Relaxed structures: Bi3SbTe6

Sheets with different numbers of (100) layers were taken from layered Bi3SbTe6, stacked as in the bulk. Indices refer to the conventional cell of the ordered crystal (Cm). On the hexagonal axes of the simpler crystal in which Sb and Bi aren't told apart, (100) is of the type {0001}. Each sheet stands free in vacuum, and its atoms and in-plane lattice relaxed.

Bi3SbTe6 (Cm), relaxed in rev-vdW-DF2 (Quantum ESPRESSO):
{"group": "Cm", "cell": {"a": 20.572, "b": 4.397, "c": 7.622, "beta": 97.08}, "sites": [["Bi", "2a", 0.0974, 0, 0.6995], ["Bi", "2a", 0.1004, 0.5, 0.1997], ["Bi", "2a", 0.4018, 0, 0.7998], ["Sb", "2a", 0.3995, 0.5, 0.3014], ["Te", "2a", 0.1845, 0, 0.3966], ["Te", "2a", 0.1848, 0.5, 0.8932], ["Te", "2a", 0.3167, 0.5, 0.5989], ["Te", "2a", 0.3173, 0, 0.1121], ["Te", "2a", 0.4983, 0, 0.4963], ["Te", "2a", 0.4993, 0.5, 0.0026]]}

A sheet of Bi3SbTe6 (Cm), 1 layer, relaxed in rev-vdW-DF2 (Quantum ESPRESSO):
10
Lattice="7.5526 0 0 0 4.3554 0 0 0 20.5287" pbc="T T F"
Te 5.021 0 6.473
Te 1.275 2.178 6.492
Bi 6.3 2.178 8.198
Bi 2.519 0 8.272
Te 7.531 0 10.295
Te 3.799 2.178 10.321
Sb 5.017 0 12.346
Bi 1.265 2.178 12.312
Te 6.233 2.178 14.03
Te 2.579 0 14.055

A sheet of Bi3SbTe6 (Cm), 2 layers, relaxed in rev-vdW-DF2 (Quantum ESPRESSO):
20
Lattice="7.584 0 0 0 4.3734 0 0 0 30.7621" pbc="T T F"
Te 5.037 0 6.447
Te 1.281 2.187 6.472
Bi 2.526 0 8.242
Bi 6.32 2.187 8.16
Te 7.559 0 10.254
Te 3.822 2.187 10.286
Sb 5.041 0 12.307
Bi 1.268 2.187 12.25
Te 2.576 0 14.008
Te 6.276 2.187 13.996
Te 0.013 0 16.753
Te 3.782 2.187 16.761
Bi 5.066 0 18.492
Bi 1.265 2.187 18.549
Te 2.547 0 20.587
Te 6.304 2.187 20.572
Bi 0.013 0 22.584
Sb 3.782 2.187 22.608
Te 4.995 0 24.284
Te 1.334 2.187 24.312
